Relaxed structures: GaS

A uniaxial stress strained GaS along [0001]. Positive strain is tensile. The atoms and the rest of the lattice relaxed, so that the only stress is the imposed one.

GaS (R3m), +1.2% uniaxial strain along [0001], relaxed in PBE+D3(BJ) (VASP):
{"group": "R3m", "cell": {"a": 3.585, "c": 23.296}, "sites": [["Ga", "3a", 0, 0, 0.0524], ["Ga", "3a", 0, 0, 0.9472], ["S", "3a", 0, 0, 0.2337], ["S", "3a", 0, 0, 0.4327]]}

GaS (R3m), +2.4% uniaxial strain along [0001], relaxed in PBE+D3(BJ) (VASP):
{"group": "R3m", "cell": {"a": 3.583, "c": 23.572}, "sites": [["Ga", "3a", 0, 0, 0.0519], ["Ga", "3a", 0, 0, 0.9478], ["S", "3a", 0, 0, 0.2346], ["S", "3a", 0, 0, 0.4317]]}

GaS (R3m), +3.6% uniaxial strain along [0001], relaxed in PBE+D3(BJ) (VASP):
{"group": "R3m", "cell": {"a": 3.581, "c": 23.848}, "sites": [["Ga", "3a", 0, 0, 0.0513], ["Ga", "3a", 0, 0, 0.9483], ["S", "3a", 0, 0, 0.2356], ["S", "3a", 0, 0, 0.4308]]}

GaS (R3m), +3.6% uniaxial strain along [0001], other dimensions held, relaxed in PBE+D3(BJ) (VASP):
{"group": "R3m", "cell": {"a": 3.588, "c": 23.848}, "sites": [["Ga", "3a", 0, 0, 0.0517], ["Ga", "3a", 0, 0, 0.9487], ["S", "3a", 0, 0, 0.5694], ["S", "3a", 0, 0, 0.7643]]}
